Relaxed structures: Ca4BiSe2Cl

In Ca4BiSe2Cl, every Ca atom was replaced by Mg or Zn. Each began in the structure of Ca4BiSe2Cl, and the atoms and the lattice relaxed within its symmetry.

Ca4BiSe2Cl (I4/mmm), relaxed in r2SCAN (VASP):
{"group": "I4/mmm", "cell": {"a": 6.087, "c": 12.178}, "sites": [["Bi", "2a", 0, 0, 0], ["Ca", "4c", 0, 0.5, 0], ["Ca", "4e", 0, 0, 0.251], ["Cl", "2b", 0, 0, 0.5], ["Se", "4d", 0, 0.5, 0.25]]}

Mg4BiSe2Cl (I4/mmm), unstable to distortion according to a learned potential, relaxed in PBEsol (VASP):
{"group": "I4/mmm", "cell": {"a": 5.598, "c": 11.287}, "sites": [["Bi", "2a", 0, 0, 0], ["Cl", "2b", 0, 0, 0.5], ["Mg", "4c", 0, 0.5, 0], ["Mg", "4e", 0, 0, 0.2528], ["Se", "4d", 0, 0.5, 0.25]]}

Mg4BiSe2Cl (I4/mmm), unstable to distortion according to a learned potential, relaxed in SCAN+rVV10 (VASP):
{"group": "I4/mmm", "cell": {"a": 5.587, "c": 11.319}, "sites": [["Bi", "2a", 0, 0, 0], ["Cl", "2b", 0, 0, 0.5], ["Mg", "4c", 0, 0.5, 0], ["Mg", "4e", 0, 0, 0.2505], ["Se", "4d", 0, 0.5, 0.25]]}

Zn4BiSe2Cl (I4/mmm), unstable to distortion according to a learned potential, relaxed in PBEsol (VASP):
{"group": "I4/mmm", "cell": {"a": 5.441, "c": 10.773}, "sites": [["Bi", "2a", 0, 0, 0], ["Cl", "2b", 0, 0, 0.5], ["Se", "4d", 0, 0.5, 0.25], ["Zn", "4c", 0, 0.5, 0], ["Zn", "4e", 0, 0, 0.2578]]}

Zn4BiSe2Cl (I4/mmm), unstable to distortion according to a learned potential, relaxed in SCAN+rVV10 (VASP):
{"group": "I4/mmm", "cell": {"a": 5.445, "c": 10.799}, "sites": [["Bi", "2a", 0, 0, 0], ["Cl", "2b", 0, 0, 0.5], ["Se", "4d", 0, 0.5, 0.25], ["Zn", "4c", 0, 0.5, 0], ["Zn", "4e", 0, 0, 0.254]]}
